Relaxed structures: TiNbSi4

A uniaxial stress strained TiNbSi4 along [001]. Positive strain is tensile. Indices refer to the conventional cell of the ordered crystal (F222). The atoms and the rest of the lattice relaxed, so that the only stress is the imposed one.

TiNbSi4 (F222), -1.5% uniaxial strain along [001], relaxed in PBEsol (VASP):
{"group": "F222", "cell": {"a": 4.8, "b": 8.27, "c": 8.439}, "sites": [["Nb", "4b", 0, 0, 0.5], ["Si", "8f", 0, 0.1621, 0], ["Si", "8i", 0.25, 0.0939, 0.25], ["Ti", "4d", 0.25, 0.25, 0.75]]}

TiNbSi4 (F222), -0.75% uniaxial strain along [001], relaxed in PBEsol (VASP):
{"group": "F222", "cell": {"a": 4.791, "b": 8.263, "c": 8.503}, "sites": [["Nb", "4b", 0, 0, 0.5], ["Si", "8f", 0, 0.1621, 0], ["Si", "8i", 0.25, 0.0939, 0.25], ["Ti", "4d", 0.25, 0.25, 0.75]]}

TiNbSi4 (F222), +0.75% uniaxial strain along [001], relaxed in PBEsol (VASP):
{"group": "F222", "cell": {"a": 4.774, "b": 8.249, "c": 8.632}, "sites": [["Nb", "4b", 0, 0, 0.5], ["Si", "8f", 0, 0.1619, 0], ["Si", "8i", 0.25, 0.0939, 0.25], ["Ti", "4d", 0.25, 0.25, 0.75]]}

TiNbSi4 (F222), +1.5% uniaxial strain along [001], relaxed in PBEsol (VASP):
{"group": "F222", "cell": {"a": 4.766, "b": 8.241, "c": 8.696}, "sites": [["Nb", "4b", 0, 0, 0.5], ["Si", "8f", 0, 0.1618, 0], ["Si", "8i", 0.25, 0.0939, 0.25], ["Ti", "4d", 0.25, 0.25, 0.75]]}

TiNbSi4 (F222), +1.5% uniaxial strain along [001], other dimensions held, relaxed in PBEsol (VASP):
{"group": "F222", "cell": {"a": 4.783, "b": 8.256, "c": 8.696}, "sites": [["Nb", "4b", 0, 0, 0.5], ["Si", "8f", 0, 0.1618, 0], ["Si", "8i", 0.25, 0.094, 0.25], ["Ti", "4d", 0.25, 0.25, 0.75]]}
